Relaxed structures: BaTiO3

The amount of La in BaTiO3 was varied, by putting it in place of one Ba atom in cells of 35 and 20 atoms. In each cell the atoms and the lattice relaxed.

La substituting for Ba in BaTiO3 (R3m), 14.3% La, relaxed in PBEsol (VASP):
{"group": "R3", "cell": {"a": 14.861, "c": 6.881}, "sites": [["Ba", "9b", 0.0476, 0.2385, 0.671], ["Ba", "9b", 0.1424, 0.7142, 0.0073], ["La", "3a", 0, 0, 0.0054], ["O", "9b", 0.0231, 0.6175, 0.3426], ["O", "9b", 0.0232, 0.116, 0.3322], ["O", "9b", 0.0689, 0.8615, 0.0065], ["O", "9b", 0.0723, 0.3565, 0.0023], ["O", "9b", 0.116, 0.0928, 0.6794], ["O", "9b", 0.1666, 0.8333, 0.3391], ["O", "9b", 0.1948, 0.4593, 0.6717], ["Ti", "3a", 0, 0, 0.5057], ["Ti", "9b", 0.0475, 0.2377, 0.1715], ["Ti", "9b", 0.1431, 0.7142, 0.5069]]}

La substituting for Ba in BaTiO3 (R3m), 25% La, spin-polarized, relaxed in PBEsol (VASP):
{"group": "Im-3m", "cell": {"a": 7.927}, "sites": [["Ba", "6b", 0, 0, 0.5], ["La", "2a", 0, 0, 0], ["O", "24h", 0, 0.2447, 0.2447], ["Ti", "8c", 0.25, 0.25, 0.25]]}
